Relaxed structures: ScVSiGe

Biaxial strain was applied to ScVSiGe in the (100) plane. Positive strain is tensile. Indices refer to the conventional cell of the ordered crystal (Pmc21). The atoms and the rest of the lattice relaxed, so that the only stress is the imposed one.

ScVSiGe (Pmc21), -0.8% biaxial strain in the (100) plane, relaxed in PBEsol (GPAW):
{"group": "Pmc2_1", "cell": {"a": 3.721, "b": 5.026, "c": 6.614}, "sites": [["Ge", "2b", 0.5, 0.0948, 0.9557], ["Sc", "2b", 0.5, 0.3849, 0.3223], ["Si", "2a", 0, 0.3947, 0.0445], ["V", "2a", 0, 0.1278, 0.6774]]}

ScVSiGe (Pmc21), -1.6% biaxial strain in the (100) plane, relaxed in PBEsol (GPAW):
{"group": "Pmc2_1", "cell": {"a": 3.748, "b": 4.985, "c": 6.561}, "sites": [["Ge", "2b", 0.5, 0.0939, 0.9563], ["Sc", "2b", 0.5, 0.3868, 0.3215], ["Si", "2a", 0, 0.3943, 0.0441], ["V", "2a", 0, 0.126, 0.6781]]}

ScVSiGe (Pmc21), -2.4% biaxial strain in the (100) plane, relaxed in PBEsol (GPAW):
{"group": "Pmc2_1", "cell": {"a": 3.774, "b": 4.945, "c": 6.507}, "sites": [["Ge", "2b", 0.5, 0.0929, 0.957], ["Sc", "2b", 0.5, 0.3887, 0.3206], ["Si", "2a", 0, 0.394, 0.0436], ["V", "2a", 0, 0.1243, 0.6788]]}

ScVSiGe (Pmc21), -2.4% biaxial strain in the (100) plane, other dimensions held, relaxed in PBEsol (GPAW):
{"group": "Pmc2_1", "cell": {"a": 3.694, "b": 4.945, "c": 6.507}, "sites": [["Ge", "2b", 0.5, 0.0944, 0.9561], ["Sc", "2b", 0.5, 0.3858, 0.3218], ["Si", "2a", 0, 0.3954, 0.0444], ["V", "2a", 0, 0.1261, 0.6777]]}
